Relaxed structures: TiSnS4

In TiSnS4, every S atom was replaced by Se or Te. Each began in the structure of TiSnS4, and the atoms and the lattice relaxed within its symmetry.

TiSnTe4 (P3m1), relaxed in PBE+D3(BJ) (VASP):
{"group": "P3m1", "cell": {"a": 3.926, "c": 12.8}, "sites": [["Sn", "1c", "2/3", "1/3", 0.8774], ["Te", "1a", 0, 0, 0.0228], ["Te", "1a", 0, 0, 0.4994], ["Te", "1b", "1/3", "2/3", 0.7338], ["Te", "1c", "2/3", "1/3", 0.2449], ["Ti", "1b", "1/3", "2/3", 0.3717]]}

TiSnSe4 (P3m1), held on the lattice of TiSnS4, relaxed in PBE+D3(BJ) (VASP):
{"group": "P3m1", "cell": {"a": 3.53, "c": 11.479}, "sites": [["Se", "1a", 0, 0, 0.0233], ["Se", "1a", 0, 0, 0.505], ["Se", "1b", "1/3", "2/3", 0.7305], ["Se", "1c", "2/3", "1/3", 0.242], ["Sn", "1c", "2/3", "1/3", 0.8764], ["Ti", "1b", "1/3", "2/3", 0.3728]]}
